Relaxed structures: CdZnAl4O8

In CdZnAl4O8, every Al atom was replaced by Sc or Ga. Each began in the structure of CdZnAl4O8, and the atoms and the lattice relaxed within its symmetry.

CdZnAl4O8 (F-43m), relaxed in WC (GPAW):
{"group": "F-43m", "cell": {"a": 8.263}, "sites": [["Al", "16e", 0.1245, 0.1245, 0.8755], ["Cd", "4c", 0.25, 0.25, 0.25], ["O", "16e", 0.1055, 0.1055, 0.1055], ["O", "16e", 0.1392, 0.1392, 0.6392], ["Zn", "4b", 0, 0, 0.5]]}

CdZnAl4O8 (F-43m), relaxed in TPSS (VASP):
{"group": "F-43m", "cell": {"a": 8.297}, "sites": [["Al", "16e", 0.1244, 0.1244, 0.8756], ["Cd", "4c", 0.25, 0.25, 0.25], ["O", "16e", 0.1047, 0.1047, 0.1047], ["O", "16e", 0.1399, 0.1399, 0.6399], ["Zn", "4b", 0, 0, 0.5]]}

CdZnAl4O8 (F-43m), relaxed in vdW-DF-cx (SIESTA):
{"group": "F-43m", "cell": {"a": 8.302}, "sites": [["Al", "16e", 0.1246, 0.1246, 0.8754], ["Cd", "4c", 0.25, 0.25, 0.25], ["O", "16e", 0.1053, 0.1053, 0.1053], ["O", "16e", 0.1394, 0.1394, 0.6394], ["Zn", "4b", 0, 0, 0.5]]}

CdZnSc4O8 (F-43m), relaxed in WC (GPAW):
{"group": "F-43m", "cell": {"a": 8.831}, "sites": [["Cd", "4c", 0.25, 0.25, 0.25], ["O", "16e", 0.1095, 0.1095, 0.1095], ["O", "16e", 0.1339, 0.1339, 0.6339], ["Sc", "16e", 0.1249, 0.1249, 0.8751], ["Zn", "4b", 0, 0, 0.5]]}

CdZnSc4O8 (F-43m), relaxed in vdW-DF-cx (SIESTA):
{"group": "F-43m", "cell": {"a": 8.873}, "sites": [["Cd", "4c", 0.25, 0.25, 0.25], ["O", "16e", 0.109, 0.109, 0.109], ["O", "16e", 0.1344, 0.1344, 0.6344], ["Sc", "16e", 0.125, 0.125, 0.875], ["Zn", "4b", 0, 0, 0.5]]}

CdZnGa4O8 (F-43m), relaxed in WC (GPAW):
{"group": "F-43m", "cell": {"a": 8.534}, "sites": [["Cd", "4c", 0.25, 0.25, 0.25], ["Ga", "16e", 0.125, 0.125, 0.875], ["O", "16e", 0.1082, 0.1082, 0.1082], ["O", "16e", 0.1363, 0.1363, 0.6363], ["Zn", "4b", 0, 0, 0.5]]}

CdZnGa4O8 (F-43m), relaxed in TPSS (VASP):
{"group": "F-43m", "cell": {"a": 8.557}, "sites": [["Cd", "4c", 0.25, 0.25, 0.25], ["Ga", "16e", 0.1248, 0.1248, 0.8752], ["O", "16e", 0.107, 0.107, 0.107], ["O", "16e", 0.1372, 0.1372, 0.6372], ["Zn", "4b", 0, 0, 0.5]]}

CdZnGa4O8 (F-43m), relaxed in vdW-DF-cx (SIESTA):
{"group": "F-43m", "cell": {"a": 8.565}, "sites": [["Cd", "4c", 0.25, 0.25, 0.25], ["Ga", "16e", 0.1249, 0.1249, 0.8751], ["O", "16e", 0.1076, 0.1076, 0.1076], ["O", "16e", 0.1367, 0.1367, 0.6367], ["Zn", "4b", 0, 0, 0.5]]}

CdZnGa4O8 (F-43m), held on the lattice of CdZnAl4O8, relaxed in PBEsol (VASP):
{"group": "F-43m", "cell": {"a": 8.256}, "sites": [["Cd", "4c", 0.25, 0.25, 0.25], ["Ga", "16e", 0.1252, 0.1252, 0.8748], ["O", "16e", 0.1078, 0.1078, 0.1078], ["O", "16e", 0.1358, 0.1358, 0.6358], ["Zn", "4b", 0, 0, 0.5]]}

CdZnGa4O8 (F-43m), held on the lattice of CdZnAl4O8, relaxed in WC (GPAW):
{"group": "F-43m", "cell": {"a": 8.266}, "sites": [["Cd", "4c", 0.25, 0.25, 0.25], ["Ga", "16e", 0.1254, 0.1254, 0.8746], ["O", "16e", 0.1091, 0.1091, 0.1091], ["O", "16e", 0.1347, 0.1347, 0.6347], ["Zn", "4b", 0, 0, 0.5]]}

CdZnGa4O8 (F-43m), held on the lattice of CdZnAl4O8, relaxed in vdW-DF-cx (SIESTA):
{"group": "F-43m", "cell": {"a": 8.302}, "sites": [["Cd", "4c", 0.25, 0.25, 0.25], ["Ga", "16e", 0.1252, 0.1252, 0.8748], ["O", "16e", 0.1082, 0.1082, 0.1082], ["O", "16e", 0.1356, 0.1356, 0.6356], ["Zn", "4b", 0, 0, 0.5]]}
